HfZr2SnSe8 (Cm)

HfZr2SnSe8 was built from HfZr2SnS8 (Cm; itself made from HfS2 by substitution) by replacing S by Se.

Method
The geometry is from r2SCAN+D3(BJ) (VASP, 450 eV cutoff) under symmetry constraints. Single-point runs followed with LAK (VASP). Values from PBE+D3(BJ) (VASP) follow a separate relaxation.

Computing times, on virtual CPUs of a shared server
Method | k-points | Work | Runs | Total CPU time
r2SCAN+D3(BJ) (VASP) | 7×7×7 or 8×8×8 | 4 cells of 12 atoms, relaxed | 36 | 14 h
PBE+D3(BJ) (VASP) | 7×7×7 or 8×8×8 | 4 cells of 12 atoms, relaxed | 26 | 5.8 h
LAK (VASP) | 7×7×7 or 8×8×8 | 4 cells of 12 atoms, fixed geometry | 6 | 6.3 h
This crystal was computed as one of a series. A total includes any relaxation, mostly from another method's geometry, and further runs for band edges, spin states, other properties or references, whose cells and meshes can differ.

The density of states is a broadened average over interpolated bands, and can be 20% or more from the value at the Fermi level itself.

Structure
The crystal is monoclinic (Cm). Its primitive cell in extended XYZ format, in Å:
12
Lattice="0 -3.7813 0 -7.0012 1.8907 0.0291 -0.9854 1.8907 -11.6924" pbc="T T T"
Se -3.531 -1.891 -3.122
Se -0.309 0 -2.658
Se -2.117 0 -6.169
Se -5.881 0 -5.52
Se -7.693 0 -8.985
Se -4.421 1.891 -8.568
Se -5.103 0 -0.144
Se -2.895 0 -11.482
Zr -0.991 1.891 -11.688
Zr -5.395 0 -2.792
Sn -4.004 1.891 -5.851
Hf -2.571 0 -8.86

Properties
Property | Method and value
Band gap (eV) | r2SCAN+D3(BJ) gives 0.37, PBE+D3(BJ) gives 0.00, LAK gives 0.59
Formation energy (eV/atom) | r2SCAN+D3(BJ) gives −1.265, PBE+D3(BJ) gives −1.070
Volume per atom (Å³) | r2SCAN+D3(BJ) gives 25.80, PBE+D3(BJ) gives 24.81
Density of states within 0.4 eV of E_F (states/eV per atom) | PBE+D3(BJ) gives 0.17

In r2SCAN+D3(BJ) the gap is indirect; the valence edge is mainly Se p; the conduction edge is mainly Zr d, Se p and Sn s.